Relaxed structures: ZrC

Superlattices of ZrC and ZrN were built with (001) interfaces. Each has n planes of C and then n of N, and n was varied. Each stands free: its atoms and lattice relaxed, so the two kinds of layer share one in-plane lattice. The two pure crystals are given unstrained, in the same structure.

ZrC (Fm-3m), relaxed in BLYP (VASP):
{"group": "Fm-3m", "cell": {"a": 4.765}, "sites": [["C", "4b", 0, 0, 0.5], ["Zr", "4a", 0, 0, 0]]}

Zr2CN (P4/mmm), 1 + 1 superlattice, relaxed in PBEsol (our DFT code):
{"group": "P4/mmm", "cell": {"a": 3.261, "c": 4.609}, "sites": [["C", "1b", 0, 0, 0.5], ["N", "1c", 0.5, 0.5, 0], ["Zr", "1a", 0, 0, 0], ["Zr", "1d", 0.5, 0.5, 0.5]]}

Zr2CN (P4/mmm), 1 + 1 superlattice, relaxed in BLYP (VASP):
{"group": "P4/mmm", "cell": {"a": 3.329, "c": 4.703}, "sites": [["C", "1b", 0, 0, 0.5], ["N", "1c", 0.5, 0.5, 0], ["Zr", "1a", 0, 0, 0], ["Zr", "1d", 0.5, 0.5, 0.5]]}

Zr2CN (P4/nmm), 2 + 2 superlattice, relaxed in PBEsol (our DFT code):
{"group": "P4/nmm", "origin": 2, "cell": {"a": 3.259, "c": 9.25}, "sites": [["C", "2c", 0.25, 0.25, 0.3712], ["N", "2c", 0.25, 0.25, 0.8785], ["Zr", "2c", 0.25, 0.25, 0.1285], ["Zr", "2c", 0.25, 0.25, 0.6238]]}
